Relaxed structures: ScTaInC

The amount of Pb in ScTaInC was varied, by putting it in place of one In atom (next to 6 In and 6 Sc) in cells of 32 and 16 atoms. In each cell the atoms and the lattice relaxed.

Pb substituting for In (next to 6 In and 6 Sc) in ScTaInC (P-6m2), 12.5% Pb, relaxed in PBE (GPAW):
{"group": "P-6m2", "cell": {"a": 6.482, "c": 14.795}, "sites": [["C", "2i", "2/3", "1/3", 0.2613], ["C", "6n", 0.1666, 0.3331, 0.2607], ["In", "1d", "1/3", "2/3", 0.5], ["In", "3j", 0.5001, 0.0002, 0], ["In", "3k", 0.3333, 0.1666, 0.5], ["Pb", "1a", 0, 0, 0], ["Sc", "2h", "1/3", "2/3", 0.174], ["Sc", "6n", 0.3356, 0.1678, 0.1744], ["Ta", "2g", 0, 0, 0.3372], ["Ta", "6n", 0.0004, 0.5002, 0.3376]]}

Pb substituting for In (next to 6 In and 6 Sc) in ScTaInC (P-6m2), 25% Pb, relaxed in PBE (GPAW):
16
Lattice="3.2481 0 0 -1.624 2.8129 0 0 0 29.5471" pbc="T T T"
Pb 1.624 0.938 0
Sc 0 1.875 2.581
C 0 0 3.835
Ta 1.624 0.938 4.975
In 0 1.875 7.375
Ta 1.624 0.938 9.775
C 0 0 10.907
Sc 0 1.875 12.193
In 1.624 0.938 14.774
Sc 0 1.875 17.354
C 0 0 18.64
Ta 1.624 0.938 19.772
In 0 1.875 22.172
Ta 1.624 0.938 24.572
C 0 0 25.712
Sc 0 1.875 26.966
